Monoclinic MgZn3Si2O8 from first principles

MgZn3Si2O8 was modelled from Mg2SiO4 (Cmc21) by replacing 75% of the Mg by Zn in an ordered pattern.

HSE06: hybrid DFT, gave the structure
r2SCAN: meta-GGA DFT, relaxed for itself
SevenNet-0+D3(BJ): machine-learned potential, relaxed for itself

Computing times, on virtual CPUs of a shared AMD EPYC server
Method | k-points | One run
HSE06 | 6×6×2 | 70 s on 2 CPUs
r2SCAN | 10×10×3 | 2.9 min on 1 CPU
r2SCAN+D4 | 10×10×3 | 88 s on 1 CPU
SevenNet-0+D3(BJ) | n/a | under 1 s on 1 CPU
One run is the wall time to compute the 14-atom cell from scratch, at fixed geometry with those k-points, plus any analysis of its bands, orbitals and charges, which differs between methods. Semilocal runs correct the energies, forces and stresses of HSE06 for a coarse k-mesh, and a single run's time leaves them out.

A machine-learned potential finds that this structure, once disturbed, distorts and gains at least 57 meV per atom. The HSE06 k-mesh is coarse, which can put its gap about 0.05 eV off.

Property | HSE06 | r2SCAN | SevenNet-0+D3(BJ)
Band gap (eV) | 4.57 | 3.39 | n/a
Formation energy (eV/atom) | −2.110 | −2.235 | −2.129
Volume per atom (Å³) | 8.89 | 8.88 | 8.98
Harmonic-mean electron mass (m_e) | n/a | 0.326 | n/a
Harmonic-mean hole mass (m_e) | n/a | 1.24 | n/a

In HSE06 the gap is indirect.

At 0 K, HSE06 finds no imaginary vibration at the zone centre, though PBEsol in a DFT program finds it unstable against strain.

The crystal is monoclinic (Cm). Its primitive cell in POSCAR format:
MgZn3Si2O8
1.0
1.3791 -4.7507 -0.0081
1.3791 4.7507 0.0081
0 0.0161 9.4965
O Zn Mg Si
8 3 1 2
Direct
0.993 0.007 0.2586
0.0051 0.9949 0.7533
0.7581 0.2419 0.3576
0.2408 0.7592 0.8572
0.7047 0.2953 0.6421
0.3001 0.6999 0.1414
0.5446 0.4554 0.9757
0.4529 0.5471 0.4803
0.8931 0.1069 0.0035
0.1063 0.8937 0.5016
0.6411 0.3589 0.1629
0.3593 0.6407 0.6694
0.6253 0.3747 0.8116
0.3756 0.6244 0.3155

Mg has 6 O at 2.01 to 2.11 Å; Si has 6 O at 1.73 to 1.87 Å.